Orthorhombic Ag2ZnCl4 from first principles

This crystal was built from Ag2ZnCl4 (I-4) by rearranging the Zn and Ag atoms into a pattern of space group Aem2.

Method
We optimised the atoms and lattice with plane-wave PBEsol in VASP, keeping the symmetry. We then ran the hybrid HSE06 (VASP) on the result.

Computing times, on virtual CPUs of a shared AMD EPYC server
Method | k-points | One run
PBEsol (VASP) | 4×4×3 | not given
r2SCAN (GPAW) | 4×4×3 | 30 min on 8 CPUs
MVS (VASP) | 4×4×3 | not given
CAM-B3LYP (VASP) | 2×2×2 | not given
HSE06 (VASP) | 2×2×2 | not given
One run is the wall time to compute the 14-atom cell from scratch, at fixed geometry with those k-points, plus any analysis of its bands, orbitals and charges, which differs between methods.

Properties
Property | Method and value
Band gap (eV) | PBEsol gives 1.59, HSE06 gives 3.16
Formation energy (eV/atom) | PBEsol gives −0.704
Volume per atom (Å³) | PBEsol gives 24.54
Harmonic-mean electron mass (m_e) | PBEsol gives 0.350

In PBEsol the gap is nearly direct in this ordered cell; the valence edge is mainly Ag d and Cl p; the conduction edge is mainly Ag s, Cl s and Zn s. The tight-binding model GFN1-xTB disagrees on the harmonic-mean electron mass, giving 0.906 m_e. CAM-B3LYP typically makes a semiconductor's gap 2.5 eV too wide. The hybrid CAM-B3LYP in the program VASP disagrees on the band gap, giving 6.10 eV.

Stability
At 0 K, the machine-learned potential SevenNet-0 finds a vibration that is very soft or unstable. In PBEsol another ordering, of space group C2, lies 30 meV/atom lower.

Structure
The crystal is orthorhombic (Aem2). Its primitive cell in POSCAR format:
Ag2ZnCl4
1.0
-2.6567 2.6567 5.8176
2.6567 -2.6567 5.8176
5.5578 5.5578 0
Cl Zn Ag
8 2 4
Direct
0.3797 0.8365 0.9926
0.9157 0.3725 0.5561
0.8868 0.8713 0.2322
0.3868 0.3713 0.7678
0.4157 0.8725 0.4439
0.8797 0.3365 0.0074
0.4145 0.3436 0.2322
0.9145 0.8436 0.7678
0.5117 0.4685 0
0.0117 0.9685 0
0.026 0.9828 0.5
0.526 0.4828 0.5
0.0168 0.4736 0.2853
0.5168 0.9736 0.7147